Computed properties of Ca2Cd2AsS2Cl (Imm2)

Ca2Cd2AsS2Cl was derived from Ca4AsSe2Cl (I4/mmm) by replacing 50% of the Ca by Mg in an ordered pattern, then replacing Se by S, then replacing Mg by Cd.

Method
Our DFT code relaxed the cell in r2SCAN, with our DFT code's soft PAW datasets, plane waves to 500 eV, Gaussian smearing of 0.02 eV. That geometry also served for the hybrid HSE06 (our DFT code). A copy was also relaxed with PBEsol (our DFT code).

Computing times, on virtual CPUs of a shared AMD EPYC server
Method | k-points | One run
r2SCAN (our DFT code) | 6×6×6 | 1.9 min on 1 CPU
PBEsol (our DFT code) | 6×6×6 | 66 s on 1 CPU
r2SCAN+D3(BJ)-ATM (our DFT code) | 6×6×6 | 72 s on 1 CPU
OFR2 (VASP) | 6×6×6 | not given
HSE06 (our DFT code) | 4×4×4 | 93 s on 2 CPUs
r2SCANh (our DFT code) | 4×4×4 | 1.8 min on 2 CPUs
One run is the wall time to compute the 8-atom cell from scratch, at fixed geometry with those k-points, plus any analysis of its bands, orbitals and charges, which differs between methods.

A machine-learned potential finds that this structure, once disturbed, distorts and gains at least 15 meV per atom. The formation energy's elemental references include the S8 molecule.

Structure
{"space_group": "Imm2 (No. 44)", "abc_angstrom": [5.301, 5.846, 12.45], "angles": [90, 90, 90], "sites": [["Cl", "2a", 0, 0, 0.5333], ["Cd", "2b", 0, 0.5, 0.4555], ["Ca", "2b", 0, 0.5, 0.0019], ["Cd", "2a", 0, 0, 0.2159], ["Ca", "2a", 0, 0, 0.7661], ["As", "2a", 0, 0, 0.0064], ["S", "2b", 0.5, 0, 0.2766], ["S", "2b", 0, 0.5, 0.2442]]}

Properties
Band gap (eV): r2SCAN gives 0.87, HSE06 gives 1.30, PBEsol gives 0.45
Formation energy (eV/atom): r2SCAN gives −1.431, PBEsol gives −1.215
Volume per atom (Å³): r2SCAN gives 24.11, PBEsol gives 23.42
Harmonic-mean electron mass (m_e): r2SCAN gives 0.206, PBEsol gives 0.161
Highest TO phonon at Γ (cm⁻¹): r2SCAN gives 362, PBEsol gives 366

Local-orbital rev-vdW-DF2 in the program CP2K has no result, as it failed a test of convergence.

Stability
At 0 K, r2SCAN finds it unstable, with imaginary vibration at the zone centre (down to 33i cm⁻¹).